Computed properties of Hf4ZrC2N3 (C2/m)

The starting structure is that of HfN (Fm-3m), with 2/5 of the N replaced by C and 1/5 of the Hf replaced by Zr in one ordered arrangement.

Method
The geometry is from r2SCAN (our DFT code, 500 eV cutoff) under symmetry constraints. Values from PBEsol (our DFT code) and the machine-learned potential PET-OMAD-S follow a separate relaxation.

Computing times, on virtual CPUs of a shared Intel Xeon server
Method | k-points | One run
r2SCAN (our DFT code) | 9×9×9 | 2.5 min on 2 CPUs
r2SCAN (VASP) | 9×9×9 | not given
PBEsol (our DFT code) | 9×9×9 | 1.7 min on 2 CPUs
HSE06 (our DFT code) | 9×9×9 | 97 s on 16 CPUs
HSE12 (our DFT code) | 9×9×9 | 89 s on 16 CPUs
PET-OMAD-S | n/a | under 1 s on 1 CPU
One run is the wall time to compute the 10-atom cell from scratch, at fixed geometry with those k-points, plus any analysis of its bands, orbitals and charges, which differs between methods.

The formation energy's elemental references include diamond-cubic C. The density of states is a broadened average over interpolated bands, and can be 20% or more from the value at the Fermi level itself.

Structure
The crystal is monoclinic (C2/m). Its primitive cell in JSON:
{"lattice_angstrom": [[0.0, -3.2426, 0.0], [-5.3687, 1.6213, -0.0056], [-1.4714, 1.6213, -6.9379]], "species": ["C", "C", "N", "N", "N", "Zr", "Hf", "Hf", "Hf", "Hf"], "fractional": [[0.6008, 0.3071, 0.8945], [0.3992, 0.6929, 0.1055], [0.7979, 0.9057, 0.6901], [0.0, 0.5, 0.5], [0.2021, 0.0943, 0.3099], [0.0, 0.0, 0.0], [0.2031, 0.601, 0.8052], [0.4044, 0.2042, 0.6046], [0.5956, 0.7958, 0.3954], [0.7969, 0.399, 0.1948]]}

Stability
At 0 K, PBEsol finds no imaginary vibration at the zone centre.

Properties
Formation energy (eV/atom): r2SCAN gives −1.647, PBEsol gives −1.576, PET-OMAD-S gives −1.630
Volume per atom (Å³): r2SCAN gives 12.08, PBEsol gives 11.85, PET-OMAD-S gives 11.81
Bulk modulus (GPa): PBEsol gives 265, PET-OMAD-S gives 242
Density of states at E_F (states/eV per atom): r2SCAN gives 0.22, PBEsol gives 0.23

It has no band gap in r2SCAN. It has none in HSE06 or HSE12 either.